Relaxed structures: Pt2Si

In Pt2Si, every Pt atom was replaced by Ni, Ge or Pd. Each began in the structure of Pt2Si, and the atoms and the lattice relaxed within its symmetry.

Ni2Si (I4/mmm), relaxed in PBE (Quantum ESPRESSO):
{"group": "I4/mmm", "cell": {"a": 3.672, "c": 5.57}, "sites": [["Ni", "4d", 0, 0.5, 0.25], ["Si", "2a", 0, 0, 0]]}

Ge2Si (Fm-3m), relaxed in PBEsol (our DFT code):
{"group": "Fm-3m", "cell": {"a": 6.12}, "sites": [["Ge", "8c", 0.25, 0.25, 0.25], ["Si", "4a", 0, 0, 0]]}

Ge2Si (started in Fm-3m), relaxed in r2SCAN (our DFT code):
{"group": "I4/mmm", "cell": {"a": 4.342, "c": 6.137}, "sites": [["Ge", "4d", 0, 0.5, 0.25], ["Si", "2a", 0, 0, 0]]}

Pd2Si (started in Fm-3m), relaxed in PBE (CP2K):
{"group": "I4/mmm", "cell": {"a": 4.064, "c": 5.741}, "sites": [["Pd", "4d", 0, 0.5, 0.25], ["Si", "2a", 0, 0, 0]]}

Ni2Si (I4/mmm), held on the lattice of Pt2Si, spin-polarized, relaxed in r2SCAN (our DFT code):
{"group": "I4/mmm", "cell": {"a": 3.944, "c": 5.957}, "sites": [["Ni", "4d", 0, 0.5, 0.25], ["Si", "2a", 0, 0, 0]]}
